Relaxed structures: LaSn3

In LaSn3, one Sn atom in 24 was replaced by As or Sb. All runs used one cell of 32 atoms, in which the atoms and the lattice relaxed.

LaSn3 (Pm-3m), relaxed in AM05 (VASP):
{"group": "Pm-3m", "cell": {"a": 4.734}, "sites": [["La", "1a", 0, 0, 0], ["Sn", "3c", 0, 0.5, 0.5]]}

LaSn3 (Pm-3m), relaxed in rSCAN (VASP):
{"group": "Pm-3m", "cell": {"a": 4.8}, "sites": [["La", "1a", 0, 0, 0], ["Sn", "3c", 0, 0.5, 0.5]]}

As substituting for Sn in LaSn3 (Pm-3m), 1 in 24, relaxed in PBEsol (Quantum ESPRESSO):
{"group": "P4/mmm", "cell": {"a": 9.371, "c": 9.597}, "sites": [["As", "1c", 0.5, 0.5, 0], ["La", "4j", 0.26, 0.26, 0], ["La", "4k", 0.2497, 0.2497, 0.5], ["Sn", "1a", 0, 0, 0], ["Sn", "1b", 0, 0, 0.5], ["Sn", "1d", 0.5, 0.5, 0.5], ["Sn", "2e", 0, 0.5, 0.5], ["Sn", "2f", 0, 0.5, 0], ["Sn", "8s", 0, 0.2505, 0.2464], ["Sn", "8t", 0.2516, 0.5, 0.2534]]}

As substituting for Sn in LaSn3 (Pm-3m), 1 in 24, relaxed in AM05 (VASP):
{"group": "P4/mmm", "cell": {"a": 9.361, "c": 9.597}, "sites": [["As", "1c", 0.5, 0.5, 0], ["La", "4j", 0.2596, 0.2596, 0], ["La", "4k", 0.25, 0.25, 0.5], ["Sn", "1a", 0, 0, 0], ["Sn", "1b", 0, 0, 0.5], ["Sn", "1d", 0.5, 0.5, 0.5], ["Sn", "2e", 0, 0.5, 0.5], ["Sn", "2f", 0, 0.5, 0], ["Sn", "8s", 0, 0.2507, 0.2466], ["Sn", "8t", 0.2519, 0.5, 0.2531]]}

Sb substituting for Sn in LaSn3 (Pm-3m), 1 in 24, relaxed in PBEsol (Quantum ESPRESSO):
{"group": "P4/mmm", "cell": {"a": 9.455, "c": 9.511}, "sites": [["La", "4j", 0.2522, 0.2522, 0], ["La", "4k", 0.2501, 0.2501, 0.5], ["Sb", "1c", 0.5, 0.5, 0], ["Sn", "1a", 0, 0, 0], ["Sn", "1b", 0, 0, 0.5], ["Sn", "1d", 0.5, 0.5, 0.5], ["Sn", "2e", 0, 0.5, 0.5], ["Sn", "2f", 0, 0.5, 0], ["Sn", "8s", 0, 0.2501, 0.249], ["Sn", "8t", 0.2484, 0.5, 0.2521]]}

Sb substituting for Sn in LaSn3 (Pm-3m), 1 in 24, relaxed in AM05 (VASP):
{"group": "P4/mmm", "cell": {"a": 9.444, "c": 9.517}, "sites": [["La", "4j", 0.2521, 0.2521, 0], ["La", "4k", 0.2502, 0.2502, 0.5], ["Sb", "1c", 0.5, 0.5, 0], ["Sn", "1a", 0, 0, 0], ["Sn", "1b", 0, 0, 0.5], ["Sn", "1d", 0.5, 0.5, 0.5], ["Sn", "2e", 0, 0.5, 0.5], ["Sn", "2f", 0, 0.5, 0], ["Sn", "8s", 0, 0.2503, 0.2491], ["Sn", "8t", 0.2486, 0.5, 0.252]]}

Sb substituting for Sn in LaSn3 (Pm-3m), 1 in 24, relaxed in rSCAN (VASP):
{"group": "P4/mmm", "cell": {"a": 9.574, "c": 9.657}, "sites": [["La", "4j", 0.2529, 0.2529, 0], ["La", "4k", 0.2501, 0.2501, 0.5], ["Sb", "1c", 0.5, 0.5, 0], ["Sn", "1a", 0, 0, 0], ["Sn", "1b", 0, 0, 0.5], ["Sn", "1d", 0.5, 0.5, 0.5], ["Sn", "2e", 0, 0.5, 0.5], ["Sn", "2f", 0, 0.5, 0], ["Sn", "8s", 0, 0.2497, 0.2487], ["Sn", "8t", 0.2478, 0.5, 0.2527]]}
